Relaxed structures: BaTiO3

The amount of In in BaTiO3 was varied, by putting it in place of one Ti atom in cells of 35 and 20 atoms. In each cell the atoms and the lattice relaxed.

In substituting for Ti in BaTiO3 (R3m), 14.3% In, relaxed in PBEsol (VASP):
{"group": "R3", "cell": {"a": 15.077, "c": 6.991}, "sites": [["Ba", "3a", 0, 0, 0.0056], ["Ba", "9b", 0.047, 0.2392, 0.668], ["Ba", "9b", 0.1434, 0.715, 0.001], ["In", "3a", 0, 0, 0.5048], ["O", "9b", 0.0234, 0.6203, 0.3472], ["O", "9b", 0.0251, 0.1275, 0.3311], ["O", "9b", 0.0692, 0.3554, 0.0087], ["O", "9b", 0.0751, 0.8577, 0.0107], ["O", "9b", 0.1249, 0.1014, 0.6887], ["O", "9b", 0.1655, 0.8297, 0.3459], ["O", "9b", 0.1888, 0.4506, 0.6767], ["Ti", "9b", 0.0455, 0.2353, 0.1592], ["Ti", "9b", 0.1408, 0.715, 0.4935]]}

In substituting for Ti in BaTiO3 (R3m), 25% In, spin-polarized, relaxed in PBEsol (VASP):
{"group": "R3m", "cell": {"a": 11.488, "c": 7.046}, "sites": [["Ba", "3a", 0, 0, 0.0025], ["Ba", "9b", 0.0005, 0.5002, 0.0008], ["In", "3a", 0, 0, 0.5068], ["O", "9b", 0.0874, 0.1748, 0.6881], ["O", "9b", 0.1785, 0.0892, 0.3346], ["O", "18c", 0.0853, 0.4149, 0.6775], ["Ti", "9b", 0.1703, 0.3406, 0.8237]]}
